Tetragonal Sc5Co4Si from first principles

Sc5Co4Si was modelled from Sc5Co4Sn (P4/mmm) by replacing Sn by Pb, then replacing Pb by Si.

How was it computed?
Our DFT code relaxed the cell in PBEsol, with our DFT code's soft PAW datasets, plane waves to 420 eV, Gaussian smearing of 0.1 eV. A copy was also relaxed with the hybrid HSE06 (our DFT code) and the machine-learned potential SevenNet-l3i5.

Computing times, on virtual CPUs of a shared AMD EPYC server
Method | k-points | One run
PBEsol (our DFT code) | 10×10×2 | 60 s on 1 CPU
r2SCAN (our DFT code) | 10×10×2 | 65 s on 1 CPU
mBEEF (VASP) | 10×10×2 | not given
HSE06 (our DFT code) | 10×10×2 | 63 s on 12 CPUs
SevenNet-l3i5 | n/a | under 1 s on 1 CPU
PBEsol+DMFT (w2dynamics) | 12×12×2 | not given
One run is the wall time to compute the 10-atom cell from scratch, at fixed geometry with those k-points, plus any analysis of its bands, orbitals and charges, which differs between methods. DMFT's k-points and times are for primitive cells, which can have fewer atoms, and one run covers its bands and all the iterations of its loop.

HSE06 tends to make a metal's bands too wide and its moments too large, so a GGA is often nearer to measurement. The density of states is a broadened average over interpolated bands, and can be 20% or more from the value at the Fermi level itself. Bulk Sc5Co4Si was computed with parallel spins. At its relaxed geometry under PBEsol, one antiparallel start ends within 15 meV per magnetic atom, so the true order is left open.

Where are the atoms?
Tetragonal, P4/mmm (No. 123), with a = 3.114 Å, c = 15.581 Å
Sc 1a (0, 0, 0), 2g (0, 0, 0.1955), 2g (0, 0, 0.3907)
Co 2h (1/2, 1/2, 0.0986), 2h (1/2, 1/2, 0.2988)
Si 1d (1/2, 1/2, 1/2)

What is known of its stability?
At 0 K, PBEsol finds no imaginary vibration at the zone centre.

What does the calculation predict?
Property | Method and value
Formation energy (eV/atom) | PBEsol gives −0.421, HSE06 gives −0.554, SevenNet-l3i5 gives −0.421
Spin moment per atom (μB) | PBEsol gives 0.14, HSE06 gives 0.20
Volume per atom (Å³) | PBEsol gives 15.11, HSE06 gives 16.76, SevenNet-l3i5 gives 15.90
Bulk modulus (GPa) | PBEsol gives 116, HSE06 gives 86, SevenNet-l3i5 gives 111
Density of states at E_F (states/eV per atom) | PBEsol gives 0.45, HSE06 gives 0.30

It has no band gap in PBEsol, and the states at the Fermi level are mainly Co d and Sc d. It has none in HSE06 either. OFR2 in the program VASP has no result, as it failed a test of convergence. Dynamical mean-field theory (PBEsol+DMFT in w2dynamics; U = 7.3 eV and J = 0.88 eV on Co d) describes the paramagnet at 600 K. Such results depend on U and J. The paramagnet is a Fermi liquid. It has a mass enhancement of 1.6 and no large unscreened d moment.